Relaxed structures: RuSi

Films of RuSi with (001) faces were cut to different thicknesses. Each has the bulk's composition, and bare surfaces. The in-plane lattice was held at the bulk's, and all atoms relaxed.

The (001) surface of RuSi (P213), 4.7 Å film, relaxed in PBEsol (VASP):
8
Lattice="4.69 0 0 0 4.69 0 0 0 16.458" pbc="T T F"
Si 3.209 1.419 6.724
Ru 3.823 3.785 6.742
Ru 0.845 1.673 7.477
Si 1.503 4.019 7.46
Ru 3.19 0.672 8.981
Si 3.848 3.016 8.998
Si 0.864 0.926 9.734
Ru 1.478 3.25 9.716

The (001) surface of RuSi (P213), 7.0 Å film, relaxed in PBEsol (VASP):
12
Lattice="4.69 0 0 0 4.69 0 0 0 18.8031" pbc="T T F"
Si 3.124 1.63 6.721
Ru 3.873 3.962 6.69
Si 1.537 3.976 7.405
Ru 0.692 1.691 7.614
Ru 2.953 0.665 8.921
Si 3.954 3.116 8.939
Si 0.736 0.771 9.865
Ru 1.737 3.01 9.882
Ru 3.998 4.036 11.189
Si 3.153 1.631 11.398
Ru 0.817 1.617 12.113
Si 1.566 3.975 12.082

The (001) surface of RuSi (P213), 9.4 Å film, relaxed in PBEsol (VASP):
16
Lattice="4.69 0 0 0 4.69 0 0 0 21.1483" pbc="T T F"
Si 3.141 1.642 6.731
Ru 3.905 3.97 6.698
Si 1.569 3.978 7.382
Ru 0.732 1.702 7.617
Ru 2.973 0.646 8.928
Si 3.943 3.083 8.932
Si 0.75 0.764 9.818
Ru 1.747 2.986 9.963
Ru 4.092 4.049 11.185
Si 3.095 1.581 11.33
Ru 0.628 1.699 12.22
Si 1.598 3.952 12.216
Ru 3.077 0.643 13.531
Si 3.914 3.057 13.766
Si 0.796 0.703 14.417
Ru 1.56 3.065 14.45
